Relaxed structures: Nb3Ga

In Nb3Ga, every Nb atom was replaced by V, Cr, Mn or Mo. Each began in the structure of Nb3Ga, and the atoms and the lattice relaxed within its symmetry.

Cr3Ga (Pm-3n), relaxed in PBE (VASP):
{"group": "Pm-3n", "cell": {"a": 4.592}, "sites": [["Cr", "6c", 0, 0.5, 0.25], ["Ga", "2a", 0, 0, 0]]}

V3Ga (Pm-3n), held on the lattice of Nb3Ga, spin-polarized, relaxed in PBE (VASP):
{"group": "Pm-3n", "cell": {"a": 5.18}, "sites": [["Ga", "2a", 0, 0, 0], ["V", "6c", 0, 0.5, 0.25]]}
